Crystal record: FeCoNi (P3m1)

The starting structure is that of Co (Fm-3m), with 1/3 of the Co replaced by Ni and 1/3 of the Co replaced by Fe in one ordered arrangement.

How was it computed?
The geometry is from PBEsol (VASP, 450 eV cutoff) under symmetry constraints. Single-point runs followed with r2SCAN+rVV10 (VASP). Values from the machine-learned potential MACE-MPA-0 follow a separate relaxation.

Computing times, on virtual CPUs of a shared server
Method | k-points | One run
PBEsol (VASP) | 19×19×7 | 3.3 min on 4 CPUs
r2SCAN+rVV10 (VASP) | 19×19×7 | 28 min on 2 CPUs
MACE-MPA-0 | n/a | under 1 s on 1 CPU
One run is the wall time to compute the 3-atom cell from scratch, at fixed geometry with those k-points, plus any analysis of its bands, orbitals and charges, which differs between methods.

The density of states is a broadened average over interpolated bands, and can be 20% or more from the value at the Fermi level itself. Bulk FeCoNi was computed with parallel spins. At its relaxed geometry under PBEsol, the lower of two antiparallel starts ends about 60 meV per magnetic atom higher, and no other order was tried.

Where are the atoms?
The crystal is trigonal (P3m1). Its primitive cell in POSCAR format:
FeCoNi
1.0
0 1.2285 -2.1279
0 1.2285 2.1279
6.0974 0 0
Fe Co Ni
1 1 1
Direct
0.3333 0.6667 0.3321
0.6667 0.3333 0.6689
0 0 0.999

What does the calculation predict?
Formation energy (eV/atom): PBEsol gives 0.036, MACE-MPA-0 gives 0.026
Spin moment per atom (μB): PBEsol gives 1.55, r2SCAN+rVV10 gives 1.75
Volume per atom (Å³): PBEsol gives 10.63, MACE-MPA-0 gives 11.31
Bulk modulus (GPa): MACE-MPA-0 gives 163
Density of states at E_F (states/eV per atom): PBEsol gives 1.26, r2SCAN+rVV10 gives 0.97

It has no band gap in PBEsol, and the states at the Fermi level are mainly Co d, Fe d and Ni d.

What has been measured?
A sample of this composition has been made, with a cell that fits Fm-3m (quoted by Kitagawa, 2022).

What is known of its stability?
At 0 K, MACE-MPA-0 finds no imaginary vibration in a supercell of 48 atoms. In PBEsol it is unstable against its elements.